Relaxed structures: CaLaSe2

One point defect at a time was put into CaLaSe2: La vacancy; Ca-on-La antisite. The perfect cell has 32 atoms. Its lattice was held, and the atoms relaxed.

A neutral La vacancy in CaLaSe2 (P4/mmm), 32-atom cell, relaxed in r2SCAN (our DFT code):
{"group": "I4/mmm", "cell": {"a": 12.057, "c": 12.101}, "sites": [["Ca", "16n", 0, 0.2449, 0.2462], ["La", "2b", 0, 0, 0.5], ["La", "4c", 0, 0.5, 0], ["La", "8h", 0.2486, 0.2486, 0], ["Se", "4d", 0, 0.5, 0.25], ["Se", "4e", 0, 0, 0.2524], ["Se", "8f", 0.25, 0.25, 0.25], ["Se", "8i", 0, 0.2491, 0], ["Se", "8j", 0, 0.2512, 0.5]]}

A neutral La vacancy in CaLaSe2 (P4/mmm), 32-atom cell, relaxed in PBEsol (our DFT code):
{"group": "I4/mmm", "cell": {"a": 11.901, "c": 11.939}, "sites": [["Ca", "16n", 0, 0.2453, 0.2467], ["La", "2b", 0, 0, 0.5], ["La", "4c", 0, 0.5, 0], ["La", "8h", 0.2485, 0.2485, 0], ["Se", "4d", 0, 0.5, 0.25], ["Se", "4e", 0, 0, 0.2511], ["Se", "8f", 0.25, 0.25, 0.25], ["Se", "8i", 0, 0.2478, 0], ["Se", "8j", 0, 0.2511, 0.5]]}

A neutral La vacancy in CaLaSe2 (P4/mmm), 32-atom cell, relaxed in LDA (CP2K):
{"group": "I4/mmm", "cell": {"a": 11.833, "c": 11.862}, "sites": [["Ca", "16n", 0, 0.2451, 0.2463], ["La", "2b", 0, 0, 0.5], ["La", "4c", 0, 0.5, 0], ["La", "8h", 0.2485, 0.2485, 0], ["Se", "4d", 0, 0.5, 0.25], ["Se", "4e", 0, 0, 0.2496], ["Se", "8f", 0.25, 0.25, 0.25], ["Se", "8i", 0, 0.2463, 0], ["Se", "8j", 0, 0.2511, 0.5]]}

A neutral Ca-on-La antisite in CaLaSe2 (P4/mmm), 32-atom cell, relaxed in r2SCAN (our DFT code):
{"group": "I4/mmm", "cell": {"a": 12.057, "c": 12.101}, "sites": [["Ca", "2a", 0, 0, 0], ["Ca", "16n", 0, 0.2493, 0.2496], ["La", "2b", 0, 0, 0.5], ["La", "4c", 0, 0.5, 0], ["La", "8h", 0.2492, 0.2492, 0.5], ["Se", "4d", 0, 0.5, 0.25], ["Se", "4e", 0, 0, 0.2462], ["Se", "8f", 0.25, 0.25, 0.25], ["Se", "8i", 0, 0.2453, 0], ["Se", "8j", 0, 0.2499, 0.5]]}

A neutral Ca-on-La antisite in CaLaSe2 (P4/mmm), 32-atom cell, relaxed in PBEsol (our DFT code):
{"group": "I4/mmm", "cell": {"a": 11.901, "c": 11.939}, "sites": [["Ca", "2a", 0, 0, 0], ["Ca", "16n", 0, 0.2493, 0.2497], ["La", "2b", 0, 0, 0.5], ["La", "4c", 0, 0.5, 0], ["La", "8h", 0.2495, 0.2495, 0.5], ["Se", "4d", 0, 0.5, 0.25], ["Se", "4e", 0, 0, 0.2464], ["Se", "8f", 0.25, 0.25, 0.25], ["Se", "8i", 0, 0.2456, 0], ["Se", "8j", 0, 0.2499, 0.5]]}

A neutral Ca-on-La antisite in CaLaSe2 (P4/mmm), 32-atom cell, relaxed in LDA (CP2K):
{"group": "I4/mmm", "cell": {"a": 11.833, "c": 11.862}, "sites": [["Ca", "2a", 0, 0, 0], ["Ca", "16n", 0, 0.2494, 0.2498], ["La", "2b", 0, 0, 0.5], ["La", "4c", 0, 0.5, 0], ["La", "8h", 0.2495, 0.2495, 0.5], ["Se", "4d", 0, 0.5, 0.25], ["Se", "4e", 0, 0, 0.2457], ["Se", "8f", 0.25, 0.25, 0.25], ["Se", "8i", 0, 0.2449, 0], ["Se", "8j", 0, 0.2499, 0.5]]}
